Relaxed structures: BaCaHgP2

The Ca and Ba atoms of BaCaHgP2 were arranged in different patterns on the sites that they share. All patterns used one cell of 20 atoms with 8 of these sites, and the atoms and the lattice relaxed.

BaCaHgP2 (P1), P1 order with 64% unlike pairs, relaxed in PBEsol (Quantum ESPRESSO):
20
Lattice="4.2999 0.1867 7.4967 4.3041 -0.1882 -7.5001 2.1496 8.138 0.242" pbc="T T T"
Ba 6.458 7.316 -4.935
Ba 4.308 3.322 -4.118
P 6.563 0.826 -3.661
P 6.429 5.15 -2.808
Hg 4.306 6.491 -2.267
Hg 8.599 6.476 -2.284
Ba 4.324 0.7 -1.43
Ca 2.144 4.824 -0.221
Ca 6.435 4.917 -0.042
P 8.597 2.773 0.231
P 8.588 6.992 0.371
P 4.317 7.068 0.354
P 4.288 3.052 0.572
Hg 2.178 1.643 1.162
Hg 6.418 1.668 1.193
Ca 6.454 7.643 2.609
Ba 4.298 3.418 3.725
P 6.365 1.039 3.84
P 6.467 5.485 4.472
Ca 4.301 0.573 6.11

BaCaHgP2 (P1), P1 order with 57% unlike pairs, relaxed in r2SCAN (VASP):
20
Lattice="4.352 0.0663 7.3055 4.3579 -0.0735 -7.3093 2.1701 8.5239 0.0855" pbc="T T T"
Ba 6.518 7.865 -4.968
Ba 4.365 3.383 -3.727
P 6.601 0.943 -3.446
P 6.53 5.515 -3.057
Hg 4.356 6.85 -2.407
Hg 8.699 6.871 -2.413
Ca 4.317 0.468 -1.352
Ca 2.193 5.076 -0.295
Ba 6.552 5.121 0.025
P 4.281 2.914 0.21
P 4.357 7.479 0.188
P 8.655 7.557 0.182
P 8.798 2.897 0.299
Hg 6.495 1.701 1.028
Hg 2.22 1.688 1.131
Ca 6.52 8.058 2.425
Ba 4.341 3.482 3.538
P 6.454 1.022 3.835
P 6.525 5.707 4.143
Ca 4.377 0.568 5.953

BaCaHgP2 (P1), P1 order with 57% unlike pairs, relaxed in PBEsol (Quantum ESPRESSO):
20
Lattice="4.3077 0.0638 7.2054 4.3133 -0.0688 -7.209 2.15 8.3936 0.0814" pbc="T T T"
Ba 6.455 7.744 -4.901
Ba 4.32 3.341 -3.69
P 6.533 0.935 -3.399
P 6.463 5.424 -3.014
Hg 4.312 6.758 -2.38
Hg 8.612 6.773 -2.384
Ca 4.281 0.474 -1.337
Ca 2.165 4.981 -0.282
Ba 6.486 5.042 0.025
P 4.243 2.886 0.211
P 4.326 7.379 0.192
P 8.564 7.443 0.186
P 8.702 2.863 0.295
Hg 6.427 1.664 1.016
Hg 2.199 1.638 1.094
Ca 6.455 7.929 2.389
Ba 4.298 3.433 3.478
P 6.389 1.01 3.783
P 6.46 5.61 4.093
Ca 4.328 0.56 5.874

BaCaHgP2 (P1), P1 order with 50% unlike pairs, relaxed in r2SCAN (VASP):
20
Lattice="4.3222 -0.1138 7.8439 4.3348 0.1246 -7.8511 2.1751 8.0751 -0.1436" pbc="T T T"
Ba 6.519 7.501 -5.583
Ca 4.348 3.34 -4.408
P 6.561 1.133 -3.762
P 6.492 5.17 -3.577
Hg 4.322 6.504 -2.814
Hg 8.688 6.545 -2.826
Ba 4.29 0.838 -1.483
Ca 2.167 4.846 -0.47
Ba 6.515 4.751 -0.524
P 4.246 7.089 -0.182
P 8.747 7.105 -0.172
P 8.722 2.814 0.536
P 4.272 3.021 0.78
Hg 6.462 1.666 1.298
Hg 2.198 1.662 1.351
Ba 6.494 7.253 2.286
Ca 4.331 3.145 3.65
P 6.436 1.018 4.001
P 6.509 4.959 4.49
Ca 4.328 0.495 6.411

BaCaHgP2 (P1), P1 order with 50% unlike pairs, relaxed in PBEsol (Quantum ESPRESSO):
20
Lattice="4.2723 -0.1314 7.7873 4.2873 0.1416 -7.796 2.1503 7.8787 -0.1637" pbc="T T T"
Ba 6.448 7.302 -5.562
Ca 4.303 3.267 -4.395
P 6.489 1.104 -3.751
P 6.419 5.035 -3.549
Hg 4.274 6.395 -2.834
Hg 8.59 6.415 -2.835
Ba 4.246 0.868 -1.48
Ba 6.44 4.637 -0.55
Ca 2.135 4.717 -0.469
P 4.206 6.94 -0.199
P 8.641 6.954 -0.191
P 8.621 2.773 0.546
P 4.226 2.986 0.801
Hg 2.181 1.573 1.304
Hg 6.381 1.586 1.26
Ba 6.417 7.018 2.248
Ca 4.282 3.055 3.621
P 6.363 0.968 3.962
P 6.439 4.806 4.487
Ca 4.276 0.486 6.369
